Relaxed structures: Sr3PdSn3Bi2

Films of Sr3PdSn3Bi2 with (10-10) faces were cut to different thicknesses. Each has the bulk's composition, and bare surfaces. Indices refer to the conventional cell of the ordered crystal (P-62m). The in-plane lattice was held at the bulk's, and all atoms relaxed.

Sr3PdSn3Bi2 (P-62m), relaxed in PBEsol:
{"group": "P-62m", "cell": {"a": 8.123, "c": 4.579}, "sites": [["Bi", "2c", "1/3", "2/3", 0], ["Pd", "1b", 0, 0, 0.5], ["Sn", "3f", 0, 0.7782, 0], ["Sr", "3g", 0, 0.3901, 0.5]]}

The (10-10) surface of Sr3PdSn3Bi2 (P-62m), 7.1 Å film, relaxed in r2SCAN:
9
Lattice="8.2241 0 0 0 4.6349 0 0 0 18.5095" pbc="T T F"
Sr 2.554 0 6.588
Bi 0.165 2.317 6.935
Sn 4.993 2.317 7.79
Pd 3.938 0 9.255
Sr 7.309 0 9.255
Sn 2.111 2.317 9.255
Sn 4.993 2.317 10.719
Bi 0.165 2.317 11.575
Sr 2.554 0 11.921

The (10-10) surface of Sr3PdSn3Bi2 (P-62m), 7.1 Å film, relaxed in PBEsol:
9
Lattice="8.1229 0 0 0 4.5793 0 0 0 18.5095" pbc="T T F"
Sr 2.523 0 6.625
Bi 0.119 2.29 6.943
Sn 4.967 2.29 7.785
Pd 3.915 0 9.255
Sr 7.226 0 9.255
Sn 2.071 2.29 9.255
Sn 4.967 2.29 10.724
Bi 0.119 2.29 11.566
Sr 2.523 0 11.884

The (10-10) surface of Sr3PdSn3Bi2 (P-62m), 14.1 Å film, relaxed in r2SCAN:
18
Lattice="8.2241 0 0 0 4.6349 0 0 0 25.5731" pbc="T T F"
Sr 2.707 0 6.5
Bi 0.3 2.317 6.75
Sn 5.042 2.317 7.586
Sr 7.297 0 8.926
Sn 2.156 2.317 9.162
Pd 3.895 0 9.364
Sn 5.028 2.317 10.529
Bi 8.17 2.317 11.365
Sr 2.414 0 12.144
Sr 6.527 0 13.429
Bi 4.058 2.317 14.209
Sn 0.916 2.317 15.044
Pd 8.007 0 16.21
Sn 6.268 2.317 16.412
Sr 3.185 0 16.648
Sn 0.93 2.317 17.987
Bi 4.412 2.317 18.823
Sr 6.819 0 19.073

The (10-10) surface of Sr3PdSn3Bi2 (P-62m), 14.1 Å film, relaxed in PBEsol:
18
Lattice="8.1229 0 0 0 4.5793 0 0 0 25.5731" pbc="T T F"
Sr 2.653 0 6.571
Bi 0.234 2.29 6.826
Sn 4.99 2.29 7.648
Sr 7.211 0 9.025
Sn 2.125 2.29 9.203
Pd 3.895 0 9.369
Sn 4.971 2.29 10.616
Bi 8.07 2.29 11.437
Sr 2.405 0 12.116
Sr 6.466 0 13.457
Bi 4.008 2.29 14.136
Sn 0.909 2.29 14.957
Pd 7.957 0 16.204
Sn 6.187 2.29 16.37
Sr 3.15 0 16.548
Sn 0.928 2.29 17.925
Bi 4.296 2.29 18.748
Sr 6.714 0 19.002

The (10-10) surface of Sr3PdSn3Bi2 (P-62m), 21.2 Å film, relaxed in r2SCAN:
27
Lattice="8.2241 0 0 0 4.6349 0 0 0 32.6368" pbc="T T F"
Sr 2.967 0 6.437
Bi 0.591 2.317 6.747
Sn 5.201 2.317 7.646
Sr 7.552 0 8.908
Sn 2.454 2.317 9.086
Pd 4.266 0 9.32
Sn 5.219 2.317 10.627
Bi 8.22 2.317 11.565
Sr 2.467 0 11.872
Sr 6.287 0 13.376
Bi 3.728 2.317 14.046
Sn 0.438 2.317 14.742
Sr 2.719 0 16.318
Pd 7.701 0 16.318
Sn 5.938 2.317 16.318
Sn 0.438 2.317 17.895
Bi 3.728 2.317 18.59
Sr 6.287 0 19.261
Sr 2.467 0 20.765
Bi 8.22 2.317 21.072
Sn 5.219 2.317 22.01
Pd 4.266 0 23.317
Sn 2.454 2.317 23.55
Sr 7.552 0 23.729
Sn 5.201 2.317 24.991
Bi 0.591 2.317 25.89
Sr 2.967 0 26.2

The (10-10) surface of Sr3PdSn3Bi2 (P-62m), 21.2 Å film, relaxed in PBEsol:
27
Lattice="8.1229 0 0 0 4.5793 0 0 0 32.6368" pbc="T T F"
Sr 2.811 0 6.587
Bi 0.415 2.29 6.889
Sn 5.1 2.29 7.72
Sr 7.371 0 9.069
Sn 2.324 2.29 9.217
Pd 4.125 0 9.385
Sn 5.087 2.29 10.725
Bi 8.122 2.29 11.593
Sr 2.446 0 11.977
Sr 6.317 0 13.45
Bi 3.813 2.29 14.042
Sn 0.601 2.29 14.742
Sr 2.853 0 16.318
Pd 7.79 0 16.318
Sn 6.017 2.29 16.318
Sn 0.601 2.29 17.895
Bi 3.813 2.29 18.595
Sr 6.317 0 19.187
Sr 2.446 0 20.66
Bi 8.122 2.29 21.044
Sn 5.087 2.29 21.912
Pd 4.125 0 23.251
Sn 2.324 2.29 23.42
Sr 7.371 0 23.568
Sn 5.1 2.29 24.917
Bi 0.415 2.29 25.748
Sr 2.811 0 26.05
